Crystal record: Ta6FeRu (C2/m)

Ta6FeRu was modelled from Ta3Ru (Cmcm) by making a 2 + 2 superlattice of Ru and Fe (001) planes ({110} on the underlying cubic axes).

Our DFT code relaxed the cell in r2SCAN, with our DFT code's soft PAW datasets, plane waves to 500 eV, Gaussian smearing of 0.1 eV. A copy was also relaxed with the hybrid HSE06 (our DFT code), PBEsol (our DFT code) and the machine-learned potential PET-OMat-S.

Computing times, on virtual CPUs of a shared Intel Xeon server
Method | k-points | One run
r2SCAN (our DFT code) | 7×7×4 | 3 min on 2 CPUs
r2SCAN (VASP) | 7×7×4 | not given
PBEsol (our DFT code) | 7×7×4 | 3.6 min on 1 CPU
HSE06 (our DFT code) | 7×7×4 | 2.1 min on 16 CPUs
PET-OMat-S | n/a | under 1 s on 1 CPU
One run is the wall time to compute the 16-atom cell from scratch, at fixed geometry with those k-points, plus any analysis of its bands, orbitals and charges, which differs between methods.

The properties listed below are for a state with no moment on Fe. HSE06 tends to make a metal's bands too wide and its moments too large, so a GGA is often nearer to measurement. The density of states is a broadened average over interpolated bands, and can be 20% or more from the value at the Fermi level itself.

Monoclinic, C2/m (No. 12), with a = 9.013 Å, b = 6.434 Å, c = 9.028 Å, β = 90.0°
Fe 4i (0.374, 0, 0.623)
Ru 4i (0.375, 0, 0.126)
Ta 4i (0.123, 0, 0.376), 4i (0.122, 0, 0.874), 8j (0.376, 0.243, 0.378), 8j (0.124, 0.256, 0.128)

Formation energy (eV/atom): r2SCAN gives −0.069, HSE06 gives −0.028, PBEsol gives −0.121, PET-OMat-S gives −0.111
Volume per atom (Å³): r2SCAN gives 16.36, HSE06 gives 16.38, PBEsol gives 16.06, PET-OMat-S gives 16.65
Bulk modulus (GPa): PBEsol gives 234, PET-OMat-S gives 205
Density of states within 0.4 eV of E_F (states/eV per atom): r2SCAN gives 0.64, HSE06 gives 0.50, PBEsol gives 0.71
Shear modulus (GPa): PBEsol gives 89, PET-OMat-S gives 65
Debye temperature from elasticity (K): PBEsol gives 312, PET-OMat-S gives 270

It has no band gap in r2SCAN, and the states at the Fermi level are mainly Ta d. It has none in HSE06 either.

At 0 K, PBEsol finds no imaginary vibration at the zone centre.